Trigonal SrSc2ZrO6 from first principles

SrSc2ZrO6 was built from SrSc2HfO6 (R32; itself made from LaAlO3 by substitution) by replacing Hf by Zr.

Method
The DFT code relaxed the cell in PBEsol, with the DFT code's soft PAW datasets, plane waves to 420 eV, Gaussian smearing of 0.1 eV. That geometry also served for the hybrid HSE06. A copy was also relaxed with the machine-learned potential MACE-MPA-0.

Computing times, on virtual CPUs of a shared Intel Xeon (Granite Rapids) server
Method | k-points | One run
PBEsol | 7×7×7 | 21 s on 1 CPU
r2SCAN | 7×7×7 | 52 s on 1 CPU
HSE06 | 4×4×4 | 3.7 min on 1 CPU
MACE-MPA-0 | n/a | 1 s on 1 CPU
One run is the wall time to compute the 10-atom cell from scratch, at fixed geometry with those k-points, plus any analysis of its bands, orbitals and charges, which differs between methods.

A machine-learned potential finds that this structure, once disturbed, distorts and gains at least 110 meV per atom.

Properties
Band gap (eV): PBEsol gives 3.13, HSE06 gives 4.65
Formation energy (eV/atom): PBEsol gives −3.307, MACE-MPA-0 gives −3.345
Volume per atom (Å³): PBEsol gives 12.47, MACE-MPA-0 gives 12.97
Harmonic-mean electron mass (m_e): PBEsol gives 0.686
Harmonic-mean hole mass (m_e): PBEsol gives 0.84
Highest TO phonon at Γ (cm⁻¹): PBEsol gives 725, MACE-MPA-0 gives 705

In PBEsol the gap is direct; the valence edge is mainly O p.

Stability
At 0 K, PBEsol finds it unstable, with imaginary vibration at the zone centre (down to 236i cm⁻¹).

Structure
The crystal is trigonal (R32). Its primitive cell in extended XYZ format, in Å:
10
Lattice="2.8071 1.6207 4.568 -2.8071 1.6207 4.568 0 -3.2414 4.568" pbc="T T T"
O 1.81 -0.107 4.568
O -0.997 -1.514 4.568
O -0.812 1.621 4.568
O 1.185 2.052 6.852
O -2.37 0 6.852
O 1.185 -2.052 6.852
Sc 0 0 10.316
Sc 0 0 3.388
Sr 0 0 6.852
Zr 0 0 0

Sr has 3 O at 2.37 Å; Zr has 3 O at 1.99 Å; Sc has 6 O at 2.01 to 2.16 Å.